Relaxed structures: TaAl3

Biaxial strain was applied to TaAl3 in the (100) plane. Positive strain is tensile. The atoms and the rest of the lattice relaxed, so that the only stress is the imposed one.

TaAl3 (I4/mmm), -0.5% biaxial strain in the (100) plane, relaxed in r2SCAN (our DFT code):
{"group": "Immm", "cell": {"a": 3.817, "b": 3.847, "c": 8.462}, "sites": [["Al", "2c", 0, 0, 0.5], ["Al", "4j", 0, 0.5, 0.2501], ["Ta", "2a", 0, 0, 0]]}

TaAl3 (I4/mmm), -0.5% biaxial strain in the (100) plane, relaxed in PBEsol (VASP):
{"group": "Immm", "cell": {"a": 3.811, "b": 3.842, "c": 8.461}, "sites": [["Al", "2c", 0, 0, 0.5], ["Al", "4j", 0, 0.5, 0.2501], ["Ta", "2a", 0, 0, 0]]}

TaAl3 (I4/mmm), -0.5% biaxial strain in the (100) plane, relaxed in HSE06 (our DFT code):
{"group": "Immm", "cell": {"a": 3.816, "b": 3.846, "c": 8.484}, "sites": [["Al", "2c", 0, 0, 0.5], ["Al", "4j", 0, 0.5, 0.2501], ["Ta", "2a", 0, 0, 0]]}

TaAl3 (I4/mmm), -1% biaxial strain in the (100) plane, relaxed in r2SCAN (our DFT code):
{"group": "Immm", "cell": {"a": 3.797, "b": 3.858, "c": 8.42}, "sites": [["Al", "2c", 0, 0, 0.5], ["Al", "4j", 0, 0.5, 0.2501], ["Ta", "2a", 0, 0, 0]]}

TaAl3 (I4/mmm), -1% biaxial strain in the (100) plane, relaxed in PBEsol (VASP):
{"group": "Immm", "cell": {"a": 3.792, "b": 3.854, "c": 8.418}, "sites": [["Al", "2c", 0, 0, 0.5], ["Al", "4j", 0, 0.5, 0.2501], ["Ta", "2a", 0, 0, 0]]}

TaAl3 (I4/mmm), -1% biaxial strain in the (100) plane, relaxed in HSE06 (our DFT code):
{"group": "Immm", "cell": {"a": 3.797, "b": 3.856, "c": 8.442}, "sites": [["Al", "2c", 0, 0, 0.5], ["Al", "4j", 0, 0.5, 0.2502], ["Ta", "2a", 0, 0, 0]]}

TaAl3 (I4/mmm), -1.5% biaxial strain in the (100) plane, relaxed in r2SCAN (our DFT code):
{"group": "Immm", "cell": {"a": 3.778, "b": 3.87, "c": 8.377}, "sites": [["Al", "2c", 0, 0, 0.5], ["Al", "4j", 0, 0.5, 0.2502], ["Ta", "2a", 0, 0, 0]]}

TaAl3 (I4/mmm), -1.5% biaxial strain in the (100) plane, relaxed in PBEsol (VASP):
{"group": "Immm", "cell": {"a": 3.773, "b": 3.866, "c": 8.376}, "sites": [["Al", "2c", 0, 0, 0.5], ["Al", "4j", 0, 0.5, 0.2502], ["Ta", "2a", 0, 0, 0]]}

TaAl3 (I4/mmm), -1.5% biaxial strain in the (100) plane, relaxed in PBEsol+SOC (our DFT code):
{"group": "Immm", "cell": {"a": 3.771, "b": 3.864, "c": 8.369}, "sites": [["Al", "2c", 0, 0, 0.5], ["Al", "4j", 0, 0.5, 0.2502], ["Ta", "2a", 0, 0, 0]]}

TaAl3 (I4/mmm), -1.5% biaxial strain in the (100) plane, relaxed in vdW-DF3-opt2 (Quantum ESPRESSO):
{"group": "Immm", "cell": {"a": 3.796, "b": 3.889, "c": 8.43}, "sites": [["Al", "2c", 0, 0, 0.5], ["Al", "4j", 0, 0.5, 0.2502], ["Ta", "2a", 0, 0, 0]]}

TaAl3 (I4/mmm), -1.5% biaxial strain in the (100) plane, relaxed in HSE06 (our DFT code):
{"group": "Immm", "cell": {"a": 3.778, "b": 3.867, "c": 8.399}, "sites": [["Al", "2c", 0, 0, 0.5], ["Al", "4j", 0, 0.5, 0.2502], ["Ta", "2a", 0, 0, 0]]}

TaAl3 (I4/mmm), -1.5% biaxial strain in the (100) plane, other dimensions held, relaxed in r2SCAN (our DFT code):
{"group": "Immm", "cell": {"a": 3.778, "b": 3.836, "c": 8.377}, "sites": [["Al", "2c", 0, 0, 0.5], ["Al", "4j", 0, 0.5, 0.2501], ["Ta", "2a", 0, 0, 0]]}

TaAl3 (I4/mmm), -1.5% biaxial strain in the (100) plane, other dimensions held, relaxed in PBEsol (VASP):
{"group": "Immm", "cell": {"a": 3.773, "b": 3.831, "c": 8.376}, "sites": [["Al", "2c", 0, 0, 0.5], ["Al", "4j", 0, 0.5, 0.2501], ["Ta", "2a", 0, 0, 0]]}

TaAl3 (I4/mmm), -1.5% biaxial strain in the (100) plane, other dimensions held, relaxed in HSE06 (our DFT code):
{"group": "Immm", "cell": {"a": 3.778, "b": 3.835, "c": 8.399}, "sites": [["Al", "2c", 0, 0, 0.5], ["Al", "4j", 0, 0.5, 0.2501], ["Ta", "2a", 0, 0, 0]]}
